Relaxed structures: Ta2Nb4As3P3

One point defect at a time was put into Ta2Nb4As3P3: As vacancy (site 1 of 3); Ta vacancy (next to 2 As and 4 P). The perfect cell has 48 atoms. Its lattice was held, and the atoms relaxed.

Ta2Nb4As3P3 (Imm2), relaxed in r2SCAN:
{"group": "Imm2", "cell": {"a": 3.383, "b": 3.396, "c": 34.873}, "sites": [["As", "2a", 0, 0, 0.9426], ["As", "2b", 0, 0.5, 0.0285], ["As", "2b", 0, 0.5, 0.6951], ["Nb", "2a", 0, 0, 0.4132], ["Nb", "2a", 0, 0, 0.7523], ["Nb", "2b", 0, 0.5, 0.1657], ["Nb", "2b", 0, 0.5, 0.4997], ["P", "2a", 0, 0, 0.2785], ["P", "2a", 0, 0, 0.6115], ["P", "2b", 0, 0.5, 0.3592], ["Ta", "2a", 0, 0, 0.0856], ["Ta", "2b", 0, 0.5, 0.8328]]}

Ta2Nb4As3P3 (Imm2), relaxed in PBEsol:
{"group": "Imm2", "cell": {"a": 3.365, "b": 3.381, "c": 34.4}, "sites": [["As", "2a", 0, 0, 0.9425], ["As", "2b", 0, 0.5, 0.0284], ["As", "2b", 0, 0.5, 0.695], ["Nb", "2a", 0, 0, 0.4134], ["Nb", "2a", 0, 0, 0.7525], ["Nb", "2b", 0, 0.5, 0.1659], ["Nb", "2b", 0, 0.5, 0.4998], ["P", "2a", 0, 0, 0.2783], ["P", "2a", 0, 0, 0.6116], ["P", "2b", 0, 0.5, 0.3592], ["Ta", "2a", 0, 0, 0.0858], ["Ta", "2b", 0, 0.5, 0.8329]]}

A neutral As vacancy (site 1 of 3) in Ta2Nb4As3P3 (Imm2), 48-atom cell, relaxed in r2SCAN:
47
Lattice="-6.7927 0 0 3.3963 -6.7652 0 1.6982 -1.6913 17.4367" pbc="T T T"
As -1.698 -6.765 1.97
As 1.698 -6.765 1.97
As -1.682 -3.383 1.966
As 1.681 -3.382 1.966
Nb -3.397 -5.07 3.007
Nb 0 -5.076 3.017
Nb -3.396 -1.695 3.007
Nb 0 -1.689 3.017
P -1.699 -5.073 4.898
P 1.699 -5.073 4.898
P -5.094 -1.693 4.898
P -1.699 -1.692 4.898
Ta 0 -6.766 5.824
Ta 3.396 -6.765 5.824
Ta -3.396 -3.383 5.825
Ta 0 -3.383 5.826
P -3.396 -5.074 7.72
P 0 -5.074 7.721
P -3.396 -1.691 7.72
P 0 -1.691 7.721
Nb -1.698 -6.766 8.637
Nb 1.698 -6.765 8.638
Nb -1.698 -3.382 8.638
Nb 1.698 -3.383 8.638
As 0 -6.766 10.641
As 3.397 -6.765 10.641
As -3.396 -3.382 10.641
As 0 -3.382 10.641
Nb -1.698 -5.074 11.672
Nb 1.698 -5.074 11.669
Nb -5.094 -1.694 11.669
Nb -1.698 -1.689 11.669
P -1.698 -6.769 13.554
P 1.698 -6.728 13.602
P -1.698 -3.379 13.554
P 1.699 -3.42 13.602
Ta -3.379 -5.074 14.469
Ta -0.016 -5.074 14.47
Ta -3.396 -1.691 14.466
Ta 0 -1.691 14.466
As -1.698 -5.074 16.429
As -5.094 -1.748 16.458
As -1.698 -1.634 16.458
Nb -0.025 -6.757 17.428
Nb 3.421 -6.758 17.428
Nb -3.372 -3.39 17.428
Nb -0.025 -3.39 17.428

A neutral As vacancy (site 1 of 3) in Ta2Nb4As3P3 (Imm2), 48-atom cell, relaxed in PBEsol:
47
Lattice="-6.761 0 0 3.3805 -6.7303 0 1.6903 -1.6826 17.1999" pbc="T T T"
As -1.69 -6.73 1.938
As 1.69 -6.73 1.938
As -1.674 -3.365 1.951
As 1.674 -3.365 1.95
Nb 0 -5.054 2.974
Nb -3.381 -5.046 2.962
Nb -3.38 -1.684 2.963
Nb 0 -1.676 2.974
P -1.691 -5.047 4.833
P 1.691 -5.047 4.833
P -5.07 -1.684 4.833
P -1.691 -1.683 4.834
Ta 0 -6.731 5.742
Ta 3.381 -6.73 5.742
Ta -3.381 -3.365 5.743
Ta 0 -3.365 5.744
P -3.38 -5.048 7.625
P -0.001 -5.048 7.625
P -3.38 -1.683 7.625
P 0 -1.682 7.625
Nb -1.69 -6.731 8.517
Nb 1.69 -6.73 8.518
Nb -1.69 -3.365 8.518
Nb 1.69 -3.366 8.518
As 0 -6.731 10.5
As 3.381 -6.73 10.499
As -3.38 -3.365 10.5
As 0 -3.365 10.5
Nb -1.69 -5.048 11.507
Nb 1.69 -5.048 11.501
Nb -5.071 -1.684 11.505
Nb -1.69 -1.681 11.505
P -1.69 -6.728 13.373
P 1.69 -6.699 13.413
P -1.69 -3.367 13.374
P 1.691 -3.397 13.413
Ta -3.376 -5.048 14.276
Ta -0.004 -5.048 14.277
Ta -3.38 -1.683 14.263
Ta 0 -1.683 14.264
As -1.69 -5.048 16.216
As -5.071 -1.714 16.242
As -1.69 -1.651 16.241
Nb -0.005 -6.711 17.186
Nb 3.386 -6.712 17.185
Nb -3.375 -3.384 17.185
Nb -0.005 -3.383 17.185

A neutral Ta vacancy (next to 2 As and 4 P) in Ta2Nb4As3P3 (Imm2), 48-atom cell, relaxed in r2SCAN:
47
Lattice="-6.7927 0 0 3.3963 -6.7652 0 1.6982 -1.6913 17.4367" pbc="T T T"
Nb -1.698 -5.051 0.023
Nb 1.698 -5.035 0.002
Nb -5.095 -1.73 0.002
Nb -1.698 -1.715 0.023
As -1.698 -6.772 1.986
As 1.698 -6.759 1.986
As -1.698 -3.383 2.008
As 1.698 -3.383 2.008
Nb -3.394 -5.08 3.032
Nb -0.003 -5.079 3.033
Nb -3.394 -1.686 3.033
Nb -0.003 -1.686 3.033
P -1.699 -5.074 4.914
P 1.698 -5.075 4.913
P -5.094 -1.69 4.913
P -1.698 -1.691 4.915
Ta 0 -6.766 5.837
Ta 3.396 -6.763 5.839
Ta -3.397 -3.384 5.838
Ta 0 -3.382 5.837
P -3.396 -5.074 7.732
P 0 -5.074 7.728
P -3.396 -1.691 7.73
P 0 -1.691 7.73
Nb -1.692 -6.764 8.645
Nb 1.692 -6.764 8.644
Nb -1.692 -3.384 8.644
Nb 1.692 -3.384 8.644
As 3.396 -6.774 10.619
As -3.396 -3.375 10.619
As 0 -6.739 10.661
As 0 -3.408 10.66
Nb -1.756 -5.074 11.684
Nb 1.756 -5.074 11.684
Nb -5.094 -1.691 11.662
Nb -1.698 -1.692 11.663
P -1.69 -6.792 13.556
P 1.692 -6.793 13.555
P -1.69 -3.356 13.556
P 1.692 -3.356 13.556
Ta -3.396 -5.074 14.427
Ta -3.396 -1.719 14.421
Ta 0.001 -1.664 14.421
As -1.68 -5.074 16.337
As 1.68 -5.074 16.337
As -5.094 -1.691 16.447
As -1.698 -1.691 16.447

A neutral Ta vacancy (next to 2 As and 4 P) in Ta2Nb4As3P3 (Imm2), 48-atom cell, relaxed in PBEsol:
47
Lattice="-6.761 0 0 3.3805 -6.7303 0 1.6903 -1.6826 17.1999" pbc="T T T"
Nb -1.69 -5.027 0.017
Nb -1.69 -1.703 0.017
As -1.69 -6.74 1.956
As 1.69 -6.721 1.956
As -1.69 -3.365 1.982
As 1.69 -3.365 1.979
Nb -3.378 -5.053 2.983
Nb -0.003 -5.053 2.984
Nb -3.378 -1.677 2.984
Nb -0.003 -1.677 2.984
P -1.691 -5.048 4.848
P 1.69 -5.049 4.846
P -5.071 -1.682 4.846
P -1.69 -1.682 4.848
Ta 0 -6.731 5.754
Ta 3.381 -6.729 5.755
Ta -3.381 -3.366 5.755
Ta 0 -3.365 5.754
P -3.381 -5.048 7.637
P 0 -5.048 7.635
P -3.381 -1.683 7.635
P 0 -1.682 7.635
Nb -1.687 -6.729 8.527
Nb 1.686 -6.729 8.527
Nb -1.687 -3.366 8.526
Nb 1.686 -3.366 8.527
As 0 -6.711 10.516
As 3.38 -6.732 10.49
As -3.381 -3.363 10.49
As 0 -3.385 10.516
Nb -1.728 -5.048 11.521
Nb 1.727 -5.048 11.521
Nb -5.071 -1.683 11.505
Nb -1.69 -1.683 11.505
P -1.662 -6.743 13.384
P 1.663 -6.743 13.383
P -1.661 -3.354 13.384
P 1.663 -3.353 13.384
Ta -3.38 -5.048 14.225
Ta -3.38 -1.726 14.23
Ta 0 -1.639 14.229
As -1.652 -5.047 16.092
As 1.652 -5.048 16.092
As -5.071 -1.682 16.233
As -1.69 -1.682 16.233
Nb 3.381 -6.685 17.189
Nb -3.381 -3.41 17.189
